Relaxed structures: Au4N3F3

Films of Au4N3F3 with (100) faces were cut to different thicknesses. Each has the bulk's composition, and bare surfaces. Indices refer to the conventional cell of the ordered crystal (C2). The in-plane lattice was held at the bulk's, and all atoms relaxed.

The (100) surface of Au4N3F3 (C2), 9.0 Å film, relaxed in PBE:
20
Lattice="8.1019 0 0 0 4.263 0 0 0 20.6397" pbc="T T F"
N 4.479 0.606 5.802
Au 6.123 0.627 6.695
Au 3.093 4.037 6.712
F 1.335 2.881 7.102
F 7.745 0.797 7.928
N 3.19 0.084 8.642
Au 0.646 3.535 9.041
F 5.694 3.37 9.556
Au 3.658 2.76 9.707
N 1.788 2.04 9.756
Au 6.388 0.628 10.933
N 0.157 4.171 10.883
F 4.353 1.238 11.084
Au 1.299 1.404 11.599
N 6.856 2.215 11.998
F 2.301 2.928 12.712
F 0.61 0.75 13.537
Au 6.954 1.906 13.928
Au 3.924 2.758 13.945
N 5.567 2.738 14.838

The (100) surface of Au4N3F3 (C2), 13.4 Å film, relaxed in PBE:
30
Lattice="8.1019 0 0 0 4.263 0 0 0 25.1215" pbc="T T F"
N 4.5 0.942 5.876
Au 3.111 0.079 6.754
Au 6.132 0.964 6.784
F 1.316 3.22 7.116
F 7.729 1.103 8.043
N 3.26 0.264 8.703
Au 0.647 3.801 9.084
F 5.722 3.344 9.54
N 1.734 2.246 9.714
Au 3.649 2.825 9.654
N 0.188 0.101 10.974
Au 6.34 0.549 11.034
F 4.299 1.187 11.213
Au 1.245 1.691 11.601
N 6.698 1.753 12.561
F 2.647 3.035 12.561
Au 4.049 1.691 13.521
F 0.994 1.187 13.908
N 5.106 0.101 14.148
Au 7.055 0.549 14.088
N 3.56 2.246 15.407
Au 1.645 2.825 15.468
F 7.673 3.344 15.581
Au 4.647 3.801 16.038
N 2.034 0.264 16.418
F 5.667 1.103 17.078
F 3.977 3.22 18.005
Au 7.264 0.964 18.337
Au 2.183 0.079 18.367
N 0.793 0.942 19.246

The (100) surface of Au4N3F3 (C2), 17.9 Å film, relaxed in PBE:
40
Lattice="8.1019 0 0 0 4.263 0 0 0 29.6033" pbc="T T F"
N 4.9 3.579 6.02
Au 3.177 3.749 6.692
Au 6.162 0.484 6.76
F 1.052 3.896 6.777
F 7.477 1.55 7.927
N 2.943 0.098 8.543
Au 0.53 4.257 8.884
N 1.44 2.616 9.663
F 5.48 3.339 9.742
Au 3.401 2.939 9.824
N 8.065 0.239 10.869
Au 6.068 0.609 11.102
F 4.043 1.382 11.331
Au 0.27 2.385 11.298
N 6.673 2.017 12.421
F 2.684 3.368 12.751
Au 3.894 1.974 13.591
N 5.081 0.455 14.112
Au 7.038 0.962 14.086
F 0.975 1.576 14.066
N 3.561 2.586 15.492
Au 1.604 3.093 15.518
F 7.668 3.707 15.538
Au 4.748 4.105 16.012
F 5.959 1.237 16.852
N 1.969 4.148 17.182
Au 0.27 0.253 18.305
F 4.599 3.513 18.272
Au 2.574 2.741 18.501
N 0.578 2.371 18.734
Au 5.241 0.807 19.779
N 7.202 0.484 19.94
F 3.162 1.207 19.862
Au 0.01 2.126 20.719
N 5.7 2.229 21.06
F 1.165 3.681 21.676
F 7.59 1.764 22.826
Au 2.481 2.616 22.844
Au 5.466 1.617 22.911
N 3.742 1.448 23.583
